Monoclinic Mn3Fe4Ni from first principles

This crystal was derived from Mn3Fe4Co (C2/m; itself made from Fe7Co by substitution) by replacing Co by Ni.

How was it computed?
Structure relaxed by PBEsol in the program GPAW. Relaxed separately: the machine-learned potential SevenNet-0.

Computing times, on virtual CPUs of a shared server
Method | k-points | One run
PBEsol (GPAW) | 9×9×9 | 22 min on 8 CPUs
SevenNet-0 | n/a | under 1 s on 1 CPU
One run is the wall time to compute the 8-atom cell from scratch, at fixed geometry with those k-points, plus any analysis of its bands, orbitals and charges, which differs between methods.

The density of states is a broadened average over interpolated bands, and can be 20% or more from the value at the Fermi level itself. The formation energy's elemental references include antiferromagnetic fcc Mn. The spins were started parallel, and another order may lie lower.

Where are the atoms?
Monoclinic, C2/m (No. 12), with a = 7.941 Å, b = 5.522 Å, c = 5.586 Å, β = 134.3°
Mn 2d (0, 1/2, 1/2), 4f (1/4, 1/4, 1/2)
Fe 2c (0, 0, 1/2), 2b (0, 1/2, 0), 4e (1/4, 1/4, 0)
Ni 2a (0, 0, 0)

What is known of its stability?
At 0 K, SevenNet-0 finds it unstable, with imaginary vibration at the zone centre (down to 46i cm⁻¹). In PBEsol it is unstable against its elements.

What does the calculation predict?
Property | Method and value
Formation energy (eV/atom) | PBEsol gives 0.110, SevenNet-0 gives 0.079
Spin moment per atom (μB) | PBEsol gives 1.59
Volume per atom (Å³) | PBEsol gives 10.95, SevenNet-0 gives 11.33
Bulk modulus (GPa) | SevenNet-0 gives 115
Density of states at E_F (states/eV per atom) | PBEsol gives 1.32

It has no band gap in PBEsol, and the states at the Fermi level are mainly Mn d and Fe d. The force field MEAM disagrees on the bulk modulus, giving 160 GPa.